Relaxed structures: Li2Ag4O3

Hydrostatic pressure was applied to Li2Ag4O3. The atoms and the lattice relaxed at each pressure.

Li2Ag4O3 (P-3m1), at 2 GPa, relaxed in PBEsol (VASP):
{"group": "P-3m1", "cell": {"a": 3.047, "c": 13.616}, "sites": [["Ag", "2d", "1/3", "2/3", 0.2101], ["Ag", "2d", "1/3", "2/3", 0.5765], ["Li", "2d", "1/3", "2/3", 0.9482], ["O", "1a", 0, 0, 0], ["O", "2c", 0, 0, 0.3191]]}

Li2Ag4O3 (P-3m1), at 4 GPa, relaxed in PBEsol (VASP):
{"group": "P-3m1", "cell": {"a": 3.026, "c": 13.498}, "sites": [["Ag", "2d", "1/3", "2/3", 0.2073], ["Ag", "2d", "1/3", "2/3", 0.577], ["Li", "2d", "1/3", "2/3", 0.9481], ["O", "1a", 0, 0, 0], ["O", "2c", 0, 0, 0.3175]]}

Li2Ag4O3 (P-3m1), at 6 GPa, relaxed in PBEsol (VASP):
{"group": "P-3m1", "cell": {"a": 3.006, "c": 13.403}, "sites": [["Ag", "2d", "1/3", "2/3", 0.2051], ["Ag", "2d", "1/3", "2/3", 0.5774], ["Li", "2d", "1/3", "2/3", 0.9481], ["O", "1a", 0, 0, 0], ["O", "2c", 0, 0, 0.3161]]}

Li2Ag4O3 (P-3m1), at 8 GPa, relaxed in PBEsol (VASP):
{"group": "P-3m1", "cell": {"a": 2.988, "c": 13.321}, "sites": [["Ag", "2d", "1/3", "2/3", 0.2032], ["Ag", "2d", "1/3", "2/3", 0.5777], ["Li", "2d", "1/3", "2/3", 0.948], ["O", "1a", 0, 0, 0], ["O", "2c", 0, 0, 0.315]]}
